Tetragonal Mg2PbSiP4 from first principles

Mg2PbSiP4 was built from MgSiP2 (I-42d) by replacing 50% of the Si by Pb in an ordered pattern.

We optimised the atoms and lattice with plane-wave HSE06 in VASP, keeping the symmetry. We then ran G0W0@HSE06 (VASP) on the result.

Computing times, on virtual CPUs of a shared Intel Xeon server
Method | k-points | One run
HSE06 (VASP) | 3×3×3 | 8 min on 1 CPU
r2SCAN (VASP) | 6×6×6 | 3.2 min on 1 CPU
rMGGAC (VASP) | 6×6×6 | 3 min on 1 CPU
r2SCAN+D3(BJ) (VASP) | 6×6×6 | 3.5 min on 2 CPUs
B3LYP (VASP) | 3×3×3 | 2.1 min on 6 CPUs
G0W0@HSE06 (VASP) | 3×3×3 | 35 min on 16 CPUs
evGW0@r2SCAN (VASP) | 3×3×3 | 16 min on 16 CPUs
One run is the wall time to compute the 8-atom cell from scratch, at fixed geometry with those k-points, plus any analysis of its bands, orbitals and charges, which differs between methods. Semilocal runs correct the energies, forces and stresses of HSE06 (VASP) and B3LYP (VASP) for a coarse k-mesh, and a single run's time leaves them out.

The G0W0@HSE06 k-mesh misses a band edge, which was reached by a step of 0.36 eV along the r2SCAN bands. Spin-orbit coupling is left out of the properties listed below, though the crystal holds Pb. The formation energy's elemental references include orthorhombic P. The HSE06 k-mesh is coarse, which can put its gap about 0.05 eV off.

The crystal is tetragonal (I-4). Its primitive cell in JSON:
{"lattice_angstrom": [[-2.9061, 2.9061, 5.5305], [2.9061, -2.9061, 5.5305], [2.9061, 2.9061, -5.5305]], "species": ["Mg", "Mg", "Pb", "Si", "P", "P", "P", "P"], "fractional": [[0.75, 0.25, 0.5], [0.0, 0.0, 0.0], [0.25, 0.75, 0.5], [0.5, 0.5, 0.0], [0.6195, 0.609, 0.4548], [0.391, 0.8458, 0.0105], [0.1542, 0.1647, 0.5452], [0.8353, 0.3805, 0.9895]]}

Property | HSE06 | G0W0@HSE06
Band gap (eV) | 1.64 | 1.87
Formation energy (eV/atom) | −0.324 | n/a
Volume per atom (Å³) | 23.35 | n/a
Bulk modulus (GPa) | 67 | n/a

In HSE06 the gap is indirect; the valence edge is mainly P p. The self-consistent evGW0@r2SCAN in the program VASP gives a band gap of 1.70 eV. Local-orbital PBEsol+D3(BJ) in the program SIESTA disagrees on the band gap, giving 0.83 eV. PBEsol in the program VASP disagrees on the band gap, giving 0.85 eV.

At 0 K, PBEsol in the program VASP finds no imaginary vibration at the zone centre. Its HSE06 energy of mixing from MgSiP2 and MgPbP2 in the I-42d structure is +5 meV/atom.